Computed properties of Mo2ReS5Se (P3m1)

The starting structure is that of MoS2 (R3m), with 1/6 of the S replaced by Se and 1/3 of the Mo replaced by Re in one ordered arrangement.

GPAW relaxed the cell in PBE+D3(BJ), with GPAW's PBE PAW data sets, plane waves to 500 eV, Gaussian smearing of 0.1 eV, D3(BJ) dispersion.

Computing times, on virtual CPUs of a shared server
Method | k-points | One run
PBE+D3(BJ) (GPAW) | 12×12×2 | 2.5 min on 8 CPUs
One run is the wall time to compute the 9-atom cell from scratch, at fixed geometry with those k-points, plus any analysis of its bands, orbitals and charges, which differs between methods.

A machine-learned potential finds that this structure, once disturbed, distorts and gains at least 19 meV per atom. The density of states is a broadened average over interpolated bands, and can be 20% or more from the value at the Fermi level itself. The formation energy's elemental references include the S8 molecule. The spins were started parallel, and another order may lie lower.

data_Mo2ReS5Se
_symmetry_space_group_name_H-M 'P3m1'
_symmetry_Int_Tables_number 156
_cell_length_a 3.189
_cell_length_b 3.189
_cell_length_c 17.933
_cell_angle_alpha 90
_cell_angle_beta 90
_cell_angle_gamma 120
loop_
_atom_site_label
_atom_site_fract_x
_atom_site_fract_y
_atom_site_fract_z
S1 0 0 0.5783
S2 0 0 0.748
S3 0.6667 0.3333 0.0911
S4 0.3333 0.6667 0.2488
S5 0.3333 0.6667 0.422
Se1 0.6667 0.3333 0.9095
Mo1 0 0 0.0054
Mo2 0.6667 0.3333 0.3355
Re1 0.3333 0.6667 0.6634

Formation energy (eV/atom): PBE+D3(BJ) gives −0.747
Spin moment per atom (μB): PBE+D3(BJ) gives 0.06
Volume per atom (Å³): PBE+D3(BJ) gives 17.55
Density of states at E_F (states/eV per atom): PBE+D3(BJ) gives 0.36

It has no band gap in PBE+D3(BJ), and the states at the Fermi level are mainly Re d.